Relaxed structures: Pb4Cd2SnTe7

In Pb4Cd2SnTe7, one Pb atom in 12 (site 2 of 4) was replaced by Ga, Ag or Sb. All runs used one cell of 42 atoms, in which the atoms and the lattice relaxed.

Pb4Cd2SnTe7 (Cm), relaxed in PBEsol (our DFT code):
{"group": "Cm", "cell": {"a": 7.719, "b": 4.455, "c": 25.499, "beta": 95.8}, "sites": [["Cd", "2a", 0.0724, 0, 0.2174], ["Cd", "2a", 0.499, 0, 0.4958], ["Pb", "2a", 0.2123, 0, 0.6355], ["Pb", "2a", 0.2857, 0.5, 0.3566], ["Pb", "2a", 0.3587, 0, 0.0778], ["Pb", "2a", 0.4291, 0.5, 0.7853], ["Sn", "2a", 0.1431, 0.5, 0.9319], ["Te", "2a", 0.0003, 0, 0.0025], ["Te", "2a", 0.0697, 0.5, 0.7102], ["Te", "2a", 0.1451, 0, 0.4324], ["Te", "2a", 0.2176, 0.5, 0.154], ["Te", "2a", 0.2866, 0, 0.861], ["Te", "2a", 0.3527, 0.5, 0.5591], ["Te", "2a", 0.4276, 0, 0.2806]]}

Pb4Cd2SnTe7 (Cm), relaxed in SG4 (VASP):
{"group": "Cm", "cell": {"a": 7.7, "b": 4.444, "c": 25.392, "beta": 95.8}, "sites": [["Cd", "2a", 0.0011, 0.5, 0.5042], ["Cd", "2a", 0.4276, 0.5, 0.7828], ["Pb", "2a", 0.0708, 0, 0.2144], ["Pb", "2a", 0.1413, 0.5, 0.9224], ["Pb", "2a", 0.2143, 0, 0.6435], ["Pb", "2a", 0.2878, 0.5, 0.3645], ["Sn", "2a", 0.3569, 0, 0.0681], ["Te", "2a", 0.0727, 0.5, 0.7195], ["Te", "2a", 0.1472, 0, 0.4409], ["Te", "2a", 0.2132, 0.5, 0.1386], ["Te", "2a", 0.2823, 0, 0.8462], ["Te", "2a", 0.3552, 0.5, 0.5676], ["Te", "2a", 0.4301, 0, 0.2897], ["Te", "2a", 0.4997, 0.5, 0.9977]]}

Pb4Cd2SnTe7 (Cm), relaxed in HSE06 (our DFT code):
{"group": "Cm", "cell": {"a": 7.803, "b": 4.508, "c": 25.811, "beta": 95.9}, "sites": [["Cd", "2a", 0.0727, 0, 0.2172], ["Cd", "2a", 0.4985, 0, 0.4962], ["Pb", "2a", 0.2117, 0, 0.636], ["Pb", "2a", 0.2857, 0.5, 0.3566], ["Pb", "2a", 0.3593, 0, 0.0773], ["Pb", "2a", 0.4279, 0.5, 0.7855], ["Sn", "2a", 0.1438, 0.5, 0.9316], ["Te", "2a", 0.0011, 0, 0.0021], ["Te", "2a", 0.0693, 0.5, 0.7105], ["Te", "2a", 0.1451, 0, 0.4322], ["Te", "2a", 0.219, 0.5, 0.1532], ["Te", "2a", 0.2867, 0, 0.8609], ["Te", "2a", 0.3516, 0.5, 0.5599], ["Te", "2a", 0.4274, 0, 0.2809]]}

Pb4Cd2SnTe7 (Cm), relaxed in LDA (CP2K):
{"group": "Cm", "cell": {"a": 7.65, "b": 4.413, "c": 25.204, "beta": 95.82}, "sites": [["Cd", "2a", 0.0723, 0, 0.2174], ["Cd", "2a", 0.4993, 0, 0.4962], ["Pb", "2a", 0.213, 0, 0.6363], ["Pb", "2a", 0.2858, 0.5, 0.3567], ["Pb", "2a", 0.3584, 0, 0.0773], ["Pb", "2a", 0.4293, 0.5, 0.7848], ["Sn", "2a", 0.1429, 0.5, 0.9315], ["Te", "2a", 0, 0, 0.0028], ["Te", "2a", 0.0696, 0.5, 0.7103], ["Te", "2a", 0.1454, 0, 0.4319], ["Te", "2a", 0.2168, 0.5, 0.1529], ["Te", "2a", 0.2859, 0, 0.8599], ["Te", "2a", 0.3529, 0.5, 0.5605], ["Te", "2a", 0.4282, 0, 0.2815]]}

Ga substituting for Pb (site 2 of 4) in Pb4Cd2SnTe7 (Cm), 1 in 12, relaxed in PBEsol (our DFT code):
42
Lattice="0.0044 7.6813 -0.0003 -6.6544 3.8368 0.0003 2.218 1.2805 25.2362" pbc="T T T"
Sn -0.006 2.556 1.701
Sn -2.222 6.396 1.696
Sn -4.439 10.235 1.701
Te -4.437 5.117 3.507
Te 0.001 5.118 3.507
Te -2.217 8.96 3.507
Pb -2.213 3.842 5.435
Pb -4.429 7.681 5.435
Pb 0.007 7.683 5.439
Te 0.002 2.558 7.354
Te -2.214 6.401 7.351
Te -4.433 10.24 7.354
Pb -4.454 5.107 9.259
Pb 0.006 5.146 9.259
Pb -2.19 8.95 9.259
Te -2.213 3.839 11.225
Te -4.431 7.682 11.225
Te 0.007 7.683 11.176
Cd 0.005 2.614 12.82
Cd -2.26 6.374 12.821
Cd -4.384 10.216 12.82
Te -4.542 5.056 14.443
Te 0.004 5.261 14.447
Te -2.092 8.891 14.447
Pb -2.215 3.838 16.239
Pb -4.434 7.681 16.239
Ga 0.006 7.682 16.235
Te 0.006 2.421 18.032
Te -2.098 6.467 18.036
Te -4.55 10.313 18.032
Cd -4.389 5.145 19.651
Cd -0.001 5.066 19.651
Cd -2.264 8.984 19.651
Te -2.222 3.833 21.254
Te -4.441 7.677 21.254
Te -0.003 7.677 21.304
Pb -0.005 2.532 23.214
Pb -2.199 6.409 23.214
Pb -4.46 10.247 23.214
Te -4.442 5.114 25.138
Te -0.004 5.12 25.136
Te -2.218 8.955 25.136

Ga substituting for Pb (site 2 of 4) in Pb4Cd2SnTe7 (Cm), 1 in 12, relaxed in SG4 (VASP):
42
Lattice="0.0115 7.6579 0.0009 -6.6377 3.819 -0.0009 2.2212 1.2824 25.1138" pbc="T T T"
Sn -0.002 2.551 1.693
Sn -2.211 6.375 1.683
Sn -4.419 10.199 1.693
Te -4.422 5.098 3.478
Te 0.006 5.104 3.481
Te -2.203 8.93 3.481
Pb -2.203 3.829 5.404
Pb -4.412 7.655 5.404
Pb 0.019 7.662 5.412
Te 0.007 2.556 7.316
Te -2.2 6.381 7.315
Te -4.409 10.205 7.316
Pb -4.435 5.091 9.215
Pb 0.015 5.134 9.218
Pb -2.173 8.923 9.218
Te 0.022 7.664 11.136
Te -2.2 3.831 11.171
Te -4.409 7.656 11.171
Cd 0.011 2.61 12.769
Cd -2.247 6.354 12.762
Cd -4.36 10.182 12.769
Te -4.534 5.034 14.389
Te 0.01 5.256 14.393
Te -2.069 8.857 14.393
Ga 0.021 7.663 16.141
Pb -2.202 3.825 16.17
Pb -4.415 7.657 16.17
Te 0.013 2.387 17.928
Te -2.066 6.458 17.937
Te -4.552 10.295 17.928
Cd 0.006 5.046 19.552
Cd -4.361 5.133 19.558
Cd -2.253 8.959 19.552
Te -2.213 3.818 21.145
Te -4.426 7.651 21.145
Te 0.008 7.656 21.197
Pb 0.002 2.524 23.104
Pb -2.182 6.391 23.1
Pb -4.439 10.217 23.104
Te -4.422 5.098 25.017
Te 0.005 5.106 25.017
Te -2.202 8.928 25.017

Ga substituting for Pb (site 2 of 4) in Pb4Cd2SnTe7 (Cm), 1 in 12, relaxed in r2SCAN (our DFT code):
42
Lattice="0.0053 7.7827 -0.0009 -6.7427 3.8868 0.0009 2.2441 1.2957 25.6421" pbc="T T T"
Sn -0.002 2.593 1.739
Sn -2.249 6.481 1.723
Sn -4.493 10.371 1.739
Te -4.497 5.183 3.565
Te 0.004 5.182 3.564
Te -2.247 9.082 3.564
Pb -2.242 3.892 5.514
Pb -4.488 7.782 5.514
Pb 0.01 7.785 5.527
Te 0.003 2.589 7.458
Te -2.239 6.487 7.459
Te -4.494 10.378 7.458
Pb -4.512 5.175 9.394
Pb 0.005 5.216 9.393
Pb -2.217 9.066 9.393
Te 0.009 7.785 11.312
Te -2.241 3.891 11.391
Te -4.489 7.783 11.391
Cd 0.004 2.64 13.021
Cd -2.281 6.463 13.011
Cd -4.449 10.353 13.021
Te -4.604 5.121 14.671
Te -0.002 5.32 14.675
Te -2.131 9.008 14.675
Pb -2.246 3.885 16.5
Pb -4.496 7.782 16.5
Ga 0.009 7.785 16.493
Te 0 2.459 18.325
Te -2.145 6.541 18.333
Te -4.608 10.44 18.325
Cd -0.005 5.145 19.976
Cd -4.454 5.208 19.978
Cd -2.284 9.093 19.976
Te -2.258 3.879 21.611
Te -4.507 7.774 21.611
Te -0.007 7.775 21.687
Pb -0.005 2.564 23.602
Pb -2.232 6.491 23.601
Pb -4.519 10.383 23.602
Te -0.008 5.19 25.551
Te -2.247 9.068 25.551
Te 2.238 9.072 25.551

Ga substituting for Pb (site 2 of 4) in Pb4Cd2SnTe7 (Cm), 1 in 12, relaxed in LDA (CP2K):
42
Lattice="0.0112 7.6035 0.0023 -6.5905 3.792 -0.0023 2.2138 1.2781 24.9816" pbc="T T T"
Sn -0.003 2.532 1.7
Sn -2.196 6.329 1.691
Sn -4.388 10.127 1.7
Te -4.392 5.062 3.498
Te 0.007 5.068 3.499
Te -2.187 8.868 3.499
Pb -2.184 3.803 5.387
Pb -4.378 7.602 5.387
Pb 0.021 7.609 5.399
Te 0.006 2.537 7.27
Te -2.185 6.336 7.27
Te -4.379 10.133 7.27
Pb -4.398 5.058 9.131
Pb 0.018 5.097 9.136
Pb -2.156 8.863 9.136
Te 0.018 7.608 11.021
Te -2.187 3.804 11.065
Te -4.378 7.6 11.065
Cd 0.014 2.583 12.664
Cd -2.216 6.318 12.658
Cd -4.335 10.116 12.664
Te -4.486 5.007 14.301
Te 0.021 5.205 14.306
Te -2.061 8.811 14.306
Pb -2.184 3.805 16.07
Pb -4.376 7.602 16.07
Ga 0.02 7.609 16.069
Te 0.017 2.412 17.837
Te -2.064 6.405 17.836
Te -4.482 10.204 17.837
Cd 0.016 5.027 19.472
Cd -4.341 5.091 19.475
Cd -2.217 8.895 19.472
Te -2.187 3.804 21.075
Te -4.379 7.6 21.075
Te 0.016 7.606 21.125
Pb 0.01 2.514 23.001
Pb -2.163 6.348 23.003
Pb -4.397 10.147 23.001
Te -4.384 5.066 24.881
Te 0.017 5.075 24.882
Te -2.175 8.873 24.882

Ag substituting for Pb (site 2 of 4) in Pb4Cd2SnTe7 (Cm), 1 in 12, relaxed in PBEsol (our DFT code):
42
Lattice="-0.0092 7.6564 0.0002 -6.626 3.8362 -0.0002 2.2069 1.2742 25.3325" pbc="T T T"
Sn -0.008 2.552 1.708
Sn -2.22 6.38 1.695
Sn -4.429 10.21 1.708
Te -4.43 5.104 3.516
Te -0.013 5.109 3.517
Te -2.218 8.927 3.517
Pb -2.205 3.833 5.461
Pb -4.418 7.666 5.461
Pb -0.006 7.658 5.478
Te -0.01 2.556 7.375
Te -2.233 6.372 7.372
Te -4.427 10.206 7.375
Pb -4.448 5.094 9.319
Pb -0.004 5.134 9.317
Pb -2.191 8.922 9.317
Te -2.22 3.825 11.22
Te -4.433 7.658 11.22
Te -0.025 7.647 11.256
Cd -0.001 2.659 12.912
Cd -2.296 6.336 12.906
Cd -4.334 10.162 12.912
Te -4.521 5.052 14.484
Te 0.003 5.23 14.495
Te -2.104 8.88 14.495
Pb -2.208 3.834 16.298
Pb -4.419 7.663 16.298
Ag -0.003 7.66 16.294
Te -0.001 2.433 18.107
Te -2.103 6.447 18.116
Te -4.529 10.275 18.107
Cd -0.002 5.001 19.681
Cd -4.329 5.162 19.686
Cd -2.306 8.99 19.681
Te -2.206 3.831 21.378
Te -4.42 7.667 21.378
Te 0.002 7.663 21.352
Pb -0.002 2.525 23.282
Pb -2.188 6.399 23.28
Pb -4.449 10.229 23.282
Te -4.409 5.116 25.246
Te -0.005 5.098 25.239
Te -2.223 8.939 25.239

Ag substituting for Pb (site 2 of 4) in Pb4Cd2SnTe7 (Cm), 1 in 12, relaxed in SG4 (VASP):
42
Lattice="-0.0089 7.633 -0.0006 -6.6059 3.8242 0.0006 2.1955 1.2676 25.258" pbc="T T T"
Sn -0.009 2.548 1.704
Sn -2.216 6.359 1.683
Sn -4.413 10.175 1.704
Te -4.417 5.088 3.497
Te -0.015 5.095 3.498
Te -2.21 8.897 3.498
Pb -2.202 3.818 5.435
Pb -4.409 7.641 5.435
Pb -0.006 7.634 5.464
Te -0.011 2.553 7.35
Te -2.229 6.351 7.347
Te -4.409 10.171 7.35
Pb -4.441 5.074 9.29
Pb -0.008 5.123 9.289
Pb -2.182 8.889 9.289
Te -2.213 3.814 11.185
Te -4.418 7.633 11.185
Te -0.023 7.625 11.234
Cd -0.004 2.656 12.874
Cd -2.3 6.31 12.871
Cd -4.317 10.125 12.874
Te -4.517 5.03 14.45
Te 0 5.218 14.457
Te -2.096 8.848 14.457
Ag -0.007 7.634 16.248
Pb -2.205 3.821 16.251
Pb -4.408 7.637 16.251
Te -0.003 2.419 18.052
Te -2.092 6.43 18.058
Te -4.521 10.245 18.052
Cd -0.005 4.978 19.625
Cd -4.312 5.148 19.63
Cd -2.307 8.964 19.625
Te -2.204 3.817 21.322
Te -4.411 7.64 21.322
Te -0.004 7.636 21.28
Pb -0.004 2.509 23.218
Pb -2.183 6.377 23.216
Pb -4.444 10.2 23.218
Te -4.398 5.099 25.179
Te -0.01 5.076 25.169
Te -2.224 8.91 25.169

Ag substituting for Pb (site 2 of 4) in Pb4Cd2SnTe7 (Cm), 1 in 12, relaxed in r2SCAN (our DFT code):
42
Lattice="-0.0179 7.7669 0.0012 -6.7174 3.899 -0.0012 2.2401 1.2933 25.7645" pbc="T T T"
Sn -0.012 2.591 1.745
Sn -2.256 6.475 1.733
Sn -4.498 10.361 1.745
Te -4.497 5.181 3.565
Te -0.018 5.177 3.569
Te -2.261 9.061 3.569
Pb -2.241 3.89 5.555
Pb -4.487 7.78 5.555
Pb -0.015 7.768 5.572
Te -0.019 2.585 7.468
Te -2.271 6.466 7.469
Te -4.506 10.356 7.468
Pb -4.507 5.175 9.465
Pb -0.012 5.204 9.469
Pb -2.235 9.053 9.469
Te -2.263 3.877 11.374
Te -4.509 7.767 11.374
Te -0.043 7.752 11.391
Cd 0.001 2.691 13.136
Cd -2.313 6.442 13.126
Cd -4.405 10.321 13.136
Te -4.538 5.157 14.699
Te 0.008 5.277 14.712
Te -2.161 9.034 14.712
Pb -2.24 3.895 16.576
Pb -4.482 7.778 16.576
Ag -0.016 7.768 16.574
Te 0.004 2.507 18.446
Te -4.562 10.415 18.446
Te -2.167 6.526 18.455
Cd -0.005 5.088 20.017
Cd -4.401 5.236 20.025
Cd -2.331 9.118 20.017
Te -2.224 3.896 21.78
Te -4.473 7.792 21.78
Te 0.008 7.782 21.772
Pb 0.004 2.571 23.692
Pb -2.222 6.494 23.692
Pb -4.507 10.384 23.692
Te -4.466 5.199 25.698
Te -0.002 5.183 25.693
Te -2.248 9.072 25.693

Ag substituting for Pb (site 2 of 4) in Pb4Cd2SnTe7 (Cm), 1 in 12, relaxed in HSE06 (our DFT code):
42
Lattice="-0.0019 7.7388 0.0009 -6.701 3.8711 -0.0009 2.2384 1.2923 25.6941" pbc="T T T"
Sn 0.003 2.582 1.742
Sn -2.233 6.451 1.728
Sn -4.466 10.322 1.742
Te -4.468 5.16 3.564
Te 0.003 5.169 3.568
Te -2.225 9.028 3.568
Pb -2.231 3.874 5.536
Pb -4.464 7.741 5.536
Pb 0.001 7.74 5.559
Te 0.008 2.592 7.455
Te -2.241 6.446 7.46
Te -4.454 10.321 7.455
Pb -4.489 5.148 9.439
Pb 0.003 5.189 9.433
Pb -2.208 9.019 9.433
Te -2.226 3.875 11.331
Te -4.46 7.745 11.331
Te -0.002 7.739 11.384
Cd 0.002 2.669 13.082
Cd -2.309 6.407 13.086
Cd -4.391 10.277 13.082
Te -4.532 5.123 14.649
Te -0.003 5.227 14.658
Te -2.178 8.994 14.658
Pb -2.232 3.87 16.53
Pb -4.468 7.742 16.53
Ag 0.006 7.743 16.527
Te -0.009 2.503 18.402
Te -2.183 6.48 18.414
Te -4.54 10.351 18.402
Cd 0 5.069 19.976
Cd -4.397 5.202 19.977
Cd -2.313 9.075 19.976
Te -2.228 3.87 21.729
Te -4.465 7.745 21.729
Te 0.01 7.746 21.691
Pb 0.001 2.558 23.632
Pb -2.212 6.463 23.631
Pb -4.487 10.332 23.632
Te -4.448 5.172 25.621
Te 0.006 5.161 25.618
Te -2.23 9.034 25.618

Ag substituting for Pb (site 2 of 4) in Pb4Cd2SnTe7 (Cm), 1 in 12, relaxed in LDA (CP2K):
42
Lattice="-0.007 7.5881 0.0003 -6.568 3.8001 -0.0003 2.189 1.2638 25.0598" pbc="T T T"
Sn -0.009 2.53 1.703
Sn -2.201 6.321 1.687
Sn -4.388 10.115 1.703
Te -4.389 5.058 3.505
Te -0.012 5.062 3.505
Te -2.197 8.847 3.505
Pb -2.185 3.797 5.41
Pb -4.379 7.598 5.41
Pb -0.001 7.591 5.432
Te -0.01 2.533 7.285
Te -2.212 6.315 7.283
Te -4.387 10.113 7.285
Pb -4.405 5.049 9.19
Pb -0.003 5.089 9.191
Pb -2.169 8.842 9.191
Te -2.2 3.79 11.054
Te -4.392 7.588 11.054
Te -0.023 7.579 11.09
Cd -0.001 2.636 12.749
Cd -2.275 6.279 12.742
Cd -4.293 10.069 12.749
Te -4.471 5.011 14.333
Te 0.007 5.174 14.343
Te -2.09 8.808 14.343
Pb -2.189 3.798 16.119
Pb -4.38 7.594 16.119
Ag -0.003 7.59 16.116
Te 0.003 2.425 17.899
Te -2.086 6.388 17.906
Te -4.473 10.178 17.899
Cd -0.001 4.957 19.488
Cd -4.289 5.116 19.493
Cd -2.282 8.909 19.488
Te -2.187 3.796 21.186
Te -4.381 7.596 21.186
Te 0.004 7.595 21.157
Pb 0 2.503 23.05
Pb -2.169 6.34 23.048
Pb -4.408 10.136 23.05
Te -4.371 5.069 24.971
Te -0.004 5.053 24.966
Te -2.201 8.858 24.966

Sb substituting for Pb (site 2 of 4) in Pb4Cd2SnTe7 (Cm), 1 in 12, relaxed in PBEsol (our DFT code):
42
Lattice="0.0115 7.695 -0.0035 -6.6698 3.8375 0.0035 2.2071 1.2742 25.3762" pbc="T T T"
Sn 0.001 2.562 1.724
Sn -2.219 6.407 1.725
Sn -4.439 10.252 1.724
Te -4.446 5.121 3.528
Te 0.003 5.128 3.526
Te -2.216 8.971 3.526
Pb -2.227 3.842 5.445
Pb -4.444 7.683 5.445
Pb 0.006 7.692 5.445
Te 0.005 2.564 7.37
Te -2.212 6.411 7.367
Te -4.435 10.254 7.37
Pb -4.45 5.119 9.264
Pb 0.006 5.132 9.262
Pb -2.211 8.971 9.262
Te -2.215 3.847 11.245
Te -4.434 7.691 11.245
Te 0.015 7.697 11.173
Cd -0.004 2.552 12.787
Cd -2.216 6.409 12.791
Cd -4.45 10.253 12.787
Te -4.533 5.071 14.487
Te -0.003 5.212 14.483
Te -2.146 8.924 14.483
Pb -2.229 3.837 16.331
Pb -4.45 7.684 16.331
Sb -0.004 7.686 16.322
Te -0.005 2.476 18.182
Te -2.152 6.446 18.183
Te -4.516 10.29 18.182
Cd -4.467 5.109 19.861
Cd -0.008 5.124 19.856
Cd -2.225 8.964 19.856
Te -2.249 3.829 21.424
Te -4.467 7.67 21.424
Te -0.018 7.678 21.482
Pb -0.022 2.548 23.386
Pb -2.238 6.396 23.388
Pb -4.462 10.239 23.386
Te -0.02 5.114 25.301
Te -2.239 8.958 25.301
Te 2.21 8.964 25.297

Sb substituting for Pb (site 2 of 4) in Pb4Cd2SnTe7 (Cm), 1 in 12, relaxed in SG4 (VASP):
42
Lattice="0.0032 7.6762 -0.0027 -6.6494 3.8354 0.0027 2.2021 1.2714 25.2862" pbc="T T T"
Sn -0.001 2.558 1.718
Sn -2.217 6.394 1.716
Sn -4.431 10.232 1.718
Te -4.438 5.112 3.505
Te -0.004 5.115 3.505
Te -2.219 8.951 3.505
Pb -2.217 3.837 5.423
Pb -4.432 7.673 5.423
Pb 0.004 7.677 5.423
Te -0.003 2.556 7.341
Te -2.216 6.395 7.339
Te -4.434 10.231 7.341
Pb -4.432 5.116 9.238
Pb 0.006 5.124 9.23
Pb -2.206 8.955 9.23
Te -0.002 7.673 11.141
Te -2.222 3.835 11.205
Te -4.436 7.67 11.205
Cd -0.004 2.552 12.749
Cd -4.438 10.232 12.749
Cd -2.217 6.394 12.753
Te -4.514 5.068 14.441
Te -0.002 5.202 14.432
Te -2.142 8.908 14.432
Pb -2.222 3.833 16.273
Pb -4.437 7.67 16.273
Sb -0.01 7.669 16.268
Te -0.004 2.467 18.114
Te -2.147 6.435 18.115
Te -4.512 10.275 18.114
Cd -4.449 5.106 19.788
Cd -0.009 5.112 19.786
Cd -2.224 8.948 19.786
Te -2.236 3.828 21.344
Te -4.449 7.661 21.344
Te -0.017 7.665 21.404
Pb -0.02 2.544 23.307
Pb -2.233 6.385 23.307
Pb -4.453 10.222 23.307
Te -0.02 5.106 25.216
Te -2.235 8.941 25.216
Te 2.196 8.942 25.212

Sb substituting for Pb (site 2 of 4) in Pb4Cd2SnTe7 (Cm), 1 in 12, relaxed in r2SCAN (our DFT code):
42
Lattice="0.0135 7.7957 -0.003 -6.758 3.8862 0.003 2.2399 1.2932 25.7624" pbc="T T T"
Sn -0.002 2.595 1.763
Sn -2.251 6.488 1.755
Sn -4.498 10.382 1.763
Te -4.503 5.188 3.579
Te 0.008 5.195 3.576
Te -2.242 9.091 3.576
Pb -2.256 3.892 5.528
Pb -4.502 7.782 5.528
Pb 0.008 7.792 5.532
Te 0.009 2.598 7.467
Te -2.236 6.497 7.466
Te -4.49 10.39 7.467
Pb -4.506 5.186 9.399
Pb 0.008 5.2 9.397
Pb -2.237 9.089 9.397
Te 0.021 7.8 11.312
Te -2.238 3.899 11.396
Te -4.487 7.794 11.396
Cd -0.002 2.577 12.979
Cd -2.244 6.492 12.988
Cd -4.514 10.392 12.979
Te -4.582 5.142 14.707
Te 0.003 5.288 14.708
Te -2.164 9.041 14.708
Pb -2.259 3.886 16.577
Pb -4.508 7.782 16.577
Sb -0.003 7.786 16.577
Te 0.002 2.502 18.446
Te -2.155 6.544 18.438
Te -4.576 10.433 18.446
Cd -4.545 5.164 20.186
Cd -0.004 5.202 20.176
Cd -2.241 9.077 20.176
Te -2.278 3.881 21.753
Te -4.522 7.768 21.753
Te -0.019 7.777 21.839
Pb -0.022 2.582 23.759
Pb -2.269 6.478 23.761
Pb -4.519 10.372 23.759
Te -0.015 5.186 25.689
Te -2.261 9.076 25.689
Te 2.241 9.082 25.685

Sb substituting for Pb (site 2 of 4) in Pb4Cd2SnTe7 (Cm), 1 in 12, relaxed in HSE06 (our DFT code):
42
Lattice="0.0014 7.7882 0.0032 -6.7454 3.8929 -0.0032 2.2673 1.309 25.6784" pbc="T T T"
Sn -2.248 6.49 1.746
Sn -0.001 2.595 1.751
Sn -4.498 10.382 1.751
Te -4.493 5.194 3.575
Te 0.005 5.192 3.578
Te -2.245 9.09 3.578
Pb -2.251 3.894 5.499
Pb -4.497 7.785 5.499
Pb -0.002 7.786 5.505
Te 0.006 2.591 7.457
Te -2.238 6.495 7.454
Te -4.497 10.39 7.457
Pb -4.496 5.191 9.357
Pb 0.004 5.191 9.357
Pb -2.247 9.089 9.357
Te 0.001 7.788 11.275
Te -2.24 3.892 11.383
Te -4.493 7.795 11.383
Cd 0.011 2.559 12.912
Cd -2.23 6.5 12.933
Cd -4.523 10.411 12.912
Te -4.571 5.148 14.672
Te 0.02 5.327 14.688
Te -2.121 9.035 14.688
Pb -2.236 3.899 16.525
Pb -4.486 7.796 16.525
Sb 0.005 7.79 16.512
Te 0.021 2.512 18.386
Te -2.135 6.555 18.378
Te -4.558 10.443 18.386
Cd -4.5 5.189 20.097
Cd 0.02 5.213 20.098
Cd -2.219 9.092 20.098
Te -2.227 3.909 21.685
Te -4.473 7.798 21.685
Te 0.019 7.798 21.774
Pb 0.016 2.604 23.67
Pb -2.229 6.5 23.672
Pb -4.481 10.393 23.67
Te -4.48 5.201 25.608
Te 0.023 5.208 25.612
Te -2.222 9.097 25.612

Sb substituting for Pb (site 2 of 4) in Pb4Cd2SnTe7 (Cm), 1 in 12, relaxed in LDA (CP2K):
42
Lattice="0.0112 7.6269 -0.0031 -6.6107 3.8038 0.0031 2.1896 1.2642 25.104" pbc="T T T"
Sn 0.002 2.541 1.721
Sn -2.198 6.351 1.719
Sn -4.398 10.162 1.721
Te -4.408 5.076 3.517
Te 0.002 5.082 3.515
Te -2.198 8.892 3.515
Pb -2.204 3.81 5.398
Pb -4.402 7.617 5.398
Pb 0.009 7.626 5.396
Te 0.003 2.541 7.28
Te -2.194 6.354 7.278
Te -4.397 10.163 7.28
Pb -4.406 5.077 9.137
Pb 0.009 5.086 9.135
Pb -2.19 8.895 9.135
Te 0.012 7.628 11.012
Te -2.198 3.812 11.07
Te -4.397 7.621 11.07
Cd -0.003 2.526 12.628
Cd -2.195 6.353 12.634
Cd -4.413 10.165 12.628
Te -4.467 5.042 14.323
Te -0.001 5.143 14.319
Te -2.146 8.859 14.319
Sb -0.002 7.619 16.144
Pb -2.209 3.803 16.151
Pb -4.41 7.616 16.151
Te -0.003 2.479 17.985
Te -2.151 6.379 17.984
Te -4.454 10.189 17.985
Cd -4.428 5.064 19.663
Cd -0.006 5.083 19.658
Cd -2.201 8.884 19.658
Te -2.229 3.796 21.237
Te -4.426 7.602 21.237
Te -0.017 7.611 21.284
Pb -0.019 2.528 23.156
Pb -2.216 6.341 23.157
Pb -4.42 10.15 23.156
Te -0.018 5.07 25.029
Te -2.218 8.88 25.029
Te 2.192 8.886 25.025
